Mg4Sb2O9 (P-3c1)

This crystal was derived from Mg4Ta2O9 (P-3c1) by replacing Ta by Sb.

Method
The geometry is from PBE (420 eV cutoff) under symmetry constraints. Single-point runs followed with the hybrid HSE06 and r2SCAN. Values from the machine-learned potential PET-MAD-S 1.6 follow a separate relaxation.

Computing times, on virtual CPUs of a shared Intel Xeon (Granite Rapids) server
Method | k-points | One run
PBE | 5×5×2 | 77 s on 1 CPU
r2SCAN | 5×5×2 | 62 s on 1 CPU
HSE06 | 3×3×1 | 2.3 min on 1 CPU
PET-MAD-S 1.6 | n/a | under 1 s on 1 CPU
One run is the wall time to compute the 30-atom cell from scratch, at fixed geometry with those k-points, plus any analysis of its bands, orbitals and charges, which differs between methods.

Structure
The crystal is trigonal, P-3c1 (No. 165), with a = 5.235 Å, c = 14.134 Å. Its sites are O 6f (0, 0.2871, 1/4), 12g (0.3534, 0.3241, 0.0856); Mg 4d (1/3, 2/3, 0.0182), 4d (2/3, 1/3, 0.1871); Sb 4c (0, 0, 0.1440). Mg has 6 O at 2.08 to 2.18 Å; Sb has 6 O at 1.96 to 2.12 Å.

Properties
Band gap (eV): PBE gives 2.71, HSE06 gives 4.41, r2SCAN gives 3.34
Formation energy (eV/atom): PBE gives −2.120
Volume per atom (Å³): PBE gives 11.18, PET-MAD-S 1.6 gives 10.80
Bulk modulus (GPa): PET-MAD-S 1.6 gives 153
Harmonic-mean electron mass (m_e): PBE gives 0.336
Highest TO phonon at Γ (cm⁻¹): PBE gives 687, PET-MAD-S 1.6 gives 753

In PBE the gap is indirect; the valence edge is mainly O p; the conduction edge is mainly O s, Sb s and O p.

Stability
At 0 K, PBE finds no imaginary vibration at the zone centre.